Cs2KLi3Se3O12 (Imm2)

Cs2KLi3Se3O12 was built from CsLiSeO4 (F-43m) by replacing 33.3% of the Cs by K in an ordered pattern.

The geometry is from HSE06 (our DFT code, 420 eV cutoff) under symmetry constraints. Values from r2SCAN (our DFT code) and the machine-learned potential SevenNet-0 follow a separate relaxation.

Computing times, on virtual CPUs of a shared AMD EPYC server
Method | k-points | One run
HSE06 (our DFT code) | 4×4×4 | 94 s on 6 CPUs
r2SCAN (our DFT code) | 4×4×4 | 2.4 min on 1 CPU
SCAN+rVV10 (VASP) | 4×4×4 | not given
r2SCAN+D3(BJ)-ATM (our DFT code) | 4×4×4 | 1.7 min on 1 CPU
RS-DDH (VASP) | 2×2×2 | not given
SevenNet-0 | n/a | under 1 s on 1 CPU
One run is the wall time to compute the 21-atom cell from scratch, at fixed geometry with those k-points, plus any analysis of its bands, orbitals and charges, which differs between methods. One run of RS-DDH (VASP) leaves out the run for its permittivity.

A machine-learned potential finds that this structure, once disturbed, distorts and gains at least 17 meV per atom.

Property | HSE06 | r2SCAN | SevenNet-0
Band gap (eV) | 6.05 | 4.83 | n/a
Formation energy (eV/atom) | −1.457 | −1.535 | −1.436
Volume per atom (Å³) | 19.17 | 18.99 | 20.21
Harmonic-mean electron mass (m_e) | 0.578 | 0.634 | n/a

In HSE06 the gap is direct in this ordered cell. The hybrid RS-DDH in the program VASP disagrees on the band gap, giving 8.56 eV.

At 0 K, PBEsol in our DFT code finds it unstable, with imaginary vibration at the zone centre (down to 85i cm⁻¹).

The crystal is orthorhombic (Imm2). Its primitive cell in extended XYZ format, in Å:
21
Lattice="0 4.0473 4.0473 8.1632 0 0 4.0816 4.0679 -8.1152" pbc="T T T"
Li 6.11 2.024 2.024
Li 6.124 6.068 -2.021
Li 2.042 2.047 -2.047
O 3.083 0.931 -0.931
O 11.252 5 -5
O 7.275 4.998 -0.951
O 7.164 7.184 -3.137
O 3.194 3.117 -3.117
O 7.17 3.115 0.932
O 4.975 0.944 0.944
O 5.016 5.061 -3.178
O 9.097 4.937 0.993
O 4.975 3.104 3.104
O 5.016 3.178 -5.061
O 9.097 3.054 -0.89
Se 4.045 0 0
Se 4.077 4.087 -4.087
Se 8.159 4.028 0.019
K 0.295 0 0
Cs 8.162 4.077 -4.077
Cs 4.08 4.038 0.009